CaYSe2 (Fd-3m)

This crystal was derived from CaYSe2 (R-3m) by relaxing it anew from a structure of space group P4/mmm, then rearranging the Ca and Y atoms into a pattern of space group Fd-3m.

Structure relaxed by r2SCAN in the program VASP. Relaxed separately: PBEsol (GPAW) and the machine-learned potential PET-OMat-S.

Computing times, on virtual CPUs of a shared Intel Xeon server
Method | k-points | One run
r2SCAN (VASP) | 5×5×5 | not given
r2SCAN (GPAW) | 5×5×5 | 35 min on 8 CPUs
PBEsol (GPAW) | 5×5×5 | 4.8 min on 2 CPUs
MGGAC (VASP) | 5×5×5 | not given
PET-OMat-S | n/a | under 1 s on 1 CPU
One run is the wall time to compute the 16-atom cell from scratch, at fixed geometry with those k-points, plus any analysis of its bands, orbitals and charges, which differs between methods.

The density of states is a broadened average over interpolated bands, and can be 20% or more from the value at the Fermi level itself.

The crystal is cubic (Fd-3m). Its primitive cell in extended XYZ format, in Å:
16
Lattice="4.1237 4.1237 5.8318 -4.1237 4.1237 -5.8318 -4.1237 -4.1237 5.8318" pbc="T T T"
Ca 0 0 0
Ca -4.124 0 0
Ca 2.062 2.062 2.916
Ca -2.062 2.062 -2.916
Y 0 0 5.832
Y 0 4.124 0
Y -2.062 2.062 2.916
Y -2.062 -2.062 2.916
Se -0.023 0 2.932
Se -4.1 0 2.932
Se -4.1 4.124 2.899
Se -0.023 4.124 2.899
Se -2.062 -2.038 5.815
Se -2.062 2.085 0.017
Se -2.062 6.162 0.017
Se -2.062 2.038 5.815

Formation energy (eV/atom): r2SCAN gives −2.156, PBEsol gives −1.942, PET-OMat-S gives −1.885
Volume per atom (Å³): r2SCAN gives 24.79, PBEsol gives 23.87, PET-OMat-S gives 24.98
Bulk modulus (GPa): PET-OMat-S gives 59
Density of states within 0.4 eV of E_F (states/eV per atom): r2SCAN gives 0.36, PBEsol gives 0.35

It has no band gap in r2SCAN, and the states at the Fermi level are mainly Y d.

At 0 K, PET-OMat-S finds no imaginary vibration at the zone centre.